Nb2Cr2Ni2C (I-4m2)

The starting structure is that of Ti2Nb2Ni2C (I-4m2), with Nb replaced by Cr, and Ti replaced by Nb.

Method
VASP relaxed the atoms and the lattice in PBE, with PBE PAW potentials (C, Cr_pv, Ni_pv, Nb_pv), a 520 eV cutoff, Gaussian smearing of 0.1 eV and 5×5×5 k-points along the computed cell's own vectors. The spins are collinear and spin–orbit coupling is left out, so no moment has an orbital part. An atom's moment is the part within a sphere round it, so the atoms' moments needn't add up to the cell's. In a test, such moments on V to Ni lay typically 0.2 to 0.4 μB from measured ordered moments.

Computing times, on virtual CPUs of a shared server
Method | k-points | Work | Runs | Total CPU time
PBE (VASP) | 5×5×5 | 1 cell of 28 atoms, relaxed | 6 | 29 h
A total includes any relaxation, mostly from another method's geometry, and further runs for band edges, spin states, other properties or references, whose cells and meshes can differ.

The PBE formation energy is against the pure elements, each relaxed by the same method, and has no fitted corrections. In a test on known compounds, such values lay typically 0.05 eV per atom from measured enthalpies, and over 0.18 in one case of ten. It doesn't show whether the crystal is stable against other compounds.

Structure
The crystal is tetragonal, I-4m2 (No. 119), with a = 7.909 Å, c = 11.316 Å. These and the sites are of the conventional cell, and the computed one has 28 atoms.

Element | Site | Position | Spin moment in PBE (μB)
C | 8i | 0.2475, 0, 0.3630 | 0.00
Cr | 4e | 0, 0, 0.3136 | −0.07
Cr | 8h | 0.3249, 0.1751, 1/4 | −0.43
Cr | 4f | 1/2, 0, 0.0919 | 1.10
Ni | 8i | 0.1829, 0, 0.0821 | 0.02
Ni | 8i | 0, 0.3394, 0.3345 | 0.01
Nb | 8i | 0, 0.2391, 0.1332 | 0.03
Nb | 8g | 0.3156, 0.3156, 0 | 0.01

Results
Net spin moment of the 28-atom cell: PBE gives 0.61 μB
Formation energy: PBE gives −0.085 eV/atom
Volume: PBE gives 12.64 Å³ per atom

In PBE the state given has antiparallel spins that don't cancel, and no gap or one of under 0.1 eV. Its spins started with sizes of 3 μB on Cr and 1.5 μB on Ni. The crystal was first relaxed from a start with parallel spins, and two other patterns of signs were then tried at that geometry. Both ended with much the same moments as the first. An order that wasn't tried may lie lower. The relaxation kept the symmetry of the atoms and their starting spins. Any distortions of under 0.02 Å were then averaged out.